Relaxed structures: Zr2Rh4AlSb

In Zr2Rh4AlSb, every Sb atom was replaced by As, Pb or Bi. Each began in the structure of Zr2Rh4AlSb, and the atoms and the lattice relaxed within its symmetry.

Zr2Rh4AlSb (R-3m), unstable to distortion according to a learned potential, relaxed in rVV10 (our DFT code):
{"group": "R-3m", "cell": {"a": 4.546, "c": 23.026}, "sites": [["Al", "3a", 0, 0, 0], ["Rh", "6c", 0, 0, 0.1116], ["Rh", "6c", 0, 0, 0.3692], ["Sb", "3b", 0, 0, 0.5], ["Zr", "6c", 0, 0, 0.2517]]}

Zr2Rh4AlAs (R-3m), unstable to distortion according to a learned potential, relaxed in PBEsol (VASP):
{"group": "R-3m", "cell": {"a": 4.423, "c": 22.035}, "sites": [["Al", "3a", 0, 0, 0], ["As", "3b", 0, 0, 0.5], ["Rh", "6c", 0, 0, 0.1149], ["Rh", "6c", 0, 0, 0.3705], ["Zr", "6c", 0, 0, 0.2485]]}

Zr2Rh4AlAs (R-3m), unstable to distortion according to a learned potential, relaxed in rVV10 (our DFT code):
{"group": "R-3m", "cell": {"a": 4.507, "c": 22.542}, "sites": [["Al", "3a", 0, 0, 0], ["As", "3b", 0, 0, 0.5], ["Rh", "6c", 0, 0, 0.1141], ["Rh", "6c", 0, 0, 0.3694], ["Zr", "6c", 0, 0, 0.2487]]}

Zr2Rh4AlPb (R-3m), relaxed in rVV10 (our DFT code):
{"group": "R-3m", "cell": {"a": 4.562, "c": 23.303}, "sites": [["Al", "3a", 0, 0, 0], ["Pb", "3b", 0, 0, 0.5], ["Rh", "6c", 0, 0, 0.1095], ["Rh", "6c", 0, 0, 0.3687], ["Zr", "6c", 0, 0, 0.2525]]}

Zr2Rh4AlBi (R-3m), relaxed in PBEsol (VASP):
{"group": "R-3m", "cell": {"a": 4.465, "c": 23.278}, "sites": [["Al", "3a", 0, 0, 0], ["Bi", "3b", 0, 0, 0.5], ["Rh", "6c", 0, 0, 0.1079], ["Rh", "6c", 0, 0, 0.3678], ["Zr", "6c", 0, 0, 0.2536]]}

Zr2Rh4AlBi (R-3m), relaxed in rVV10 (our DFT code):
{"group": "R-3m", "cell": {"a": 4.546, "c": 23.876}, "sites": [["Al", "3a", 0, 0, 0], ["Bi", "3b", 0, 0, 0.5], ["Rh", "6c", 0, 0, 0.1069], ["Rh", "6c", 0, 0, 0.3671], ["Zr", "6c", 0, 0, 0.2543]]}

Zr2Rh4AlAs (R-3m), held on the lattice of Zr2Rh4AlSb, relaxed in r2SCAN (our DFT code):
{"group": "R-3m", "cell": {"a": 4.485, "c": 22.762}, "sites": [["Al", "3a", 0, 0, 0], ["As", "3b", 0, 0, 0.5], ["Rh", "6c", 0, 0, 0.1123], ["Rh", "6c", 0, 0, 0.3683], ["Zr", "6c", 0, 0, 0.2492]]}

Zr2Rh4AlAs (R-3m), held on the lattice of Zr2Rh4AlSb, relaxed in PBEsol (VASP):
{"group": "R-3m", "cell": {"a": 4.464, "c": 22.544}, "sites": [["Al", "3a", 0, 0, 0], ["As", "3b", 0, 0, 0.5], ["Rh", "6c", 0, 0, 0.1137], ["Rh", "6c", 0, 0, 0.3695], ["Zr", "6c", 0, 0, 0.249]]}

Zr2Rh4AlAs (R-3m), held on the lattice of Zr2Rh4AlSb, relaxed in rVV10 (our DFT code):
{"group": "R-3m", "cell": {"a": 4.546, "c": 23.026}, "sites": [["Al", "3a", 0, 0, 0], ["As", "3b", 0, 0, 0.5], ["Rh", "6c", 0, 0, 0.1128], ["Rh", "6c", 0, 0, 0.3684], ["Zr", "6c", 0, 0, 0.2493]]}
